Relaxed structures: W2MoS4Se2

One point defect at a time was put into a sheet of W2MoS4Se2: S vacancy (site 2 of 4); Se-on-W antisite (next to 4 S and 2 Se). The perfect cell has 27 atoms. Its lattice was held, and the atoms relaxed.

A sheet of W2MoS4Se2, relaxed in PBEsol (VASP):
27
Lattice="7.2192 6.2574 0 -9.0268 3.1288 0 0 0 16.3054" pbc="T T F"
Se -2.367 2.789 6.51
Se -5.424 3.823 6.501
Se 3 3.823 6.501
Se -2.969 5.918 6.51
Se 5.455 5.918 6.51
Se 2.398 6.951 6.501
S 0.624 1.743 6.688
S 0.022 4.871 6.688
S -0.581 8 6.688
W -1.167 1.398 8.234
Mo -4.199 2.436 8.204
W -7.214 3.478 8.237
W 1.21 3.478 8.237
W -1.77 4.526 8.234
Mo -4.802 5.565 8.204
Mo 3.622 5.565 8.204
W 0.608 6.607 8.237
W -2.372 7.655 8.234
S -5.393 3.829 9.746
S 3.031 3.829 9.746
S 2.429 6.957 9.746
S 0.625 1.743 9.801
S -2.397 2.783 9.756
S 0.022 4.871 9.801
S -2.999 5.912 9.756
S 5.425 5.912 9.756
S -0.58 8 9.801

A neutral S vacancy (site 2 of 4) in a sheet of W2MoS4Se2, 27-atom cell, relaxed in PBEsol (VASP):
26
Lattice="7.2192 6.2574 0 -9.0268 3.1288 0 0 0 16.3054" pbc="T T F"
Se -2.368 2.769 6.518
Se -5.439 3.806 6.506
Se 2.98 3.833 6.506
Se -2.971 5.917 6.524
Se 5.447 5.936 6.518
Se 2.399 6.952 6.54
S 0.628 1.743 6.62
S 0.044 4.867 6.693
S -0.562 8.012 6.693
W -1.101 1.41 8.201
Mo -4.201 2.436 8.231
W 1.189 3.418 8.203
W -7.256 3.526 8.203
W -1.754 4.51 8.233
Mo -4.829 5.56 8.204
Mo 3.621 5.565 8.231
W -2.364 7.676 8.233
W 0.61 6.607 8.263
S 2.978 3.78 9.744
S -5.46 3.854 9.744
S -3 5.912 9.742
S -2.329 2.763 9.752
S 0.033 4.808 9.795
S 5.48 5.956 9.752
S 2.428 6.957 9.778
S -0.594 8.064 9.795

A neutral Se-on-W antisite (next to 4 S and 2 Se) in a sheet of W2MoS4Se2, 27-atom cell, relaxed in PBEsol (VASP):
27
Lattice="7.2192 6.2574 0 -9.0268 3.1288 0 0 0 16.3054" pbc="T T F"
Se -2.472 2.712 6.484
Se 2.976 3.848 6.486
Se -5.467 3.852 6.518
Se 5.421 5.938 6.497
Se -3.042 5.978 6.53
Se 2.393 6.967 6.478
S 0.587 1.777 6.704
S 0.113 4.963 6.69
S -0.618 8.014 6.714
Mo -4.291 2.421 8.222
Mo -4.854 5.614 8.211
Mo 3.596 5.586 8.203
W -2.45 7.685 8.243
W -1.216 1.374 8.25
W -7.257 3.499 8.252
W 1.242 3.51 8.259
Se -1.433 4.082 8.31
W 0.651 6.682 8.26
S -3.057 5.97 9.697
S 0.59 1.77 9.819
S -2.524 2.658 9.842
S -5.431 3.857 9.752
S 3.019 3.862 9.777
S 5.381 5.931 9.778
S 2.433 6.964 9.789
S -0.62 8.012 9.804
S 0.162 4.971 9.878
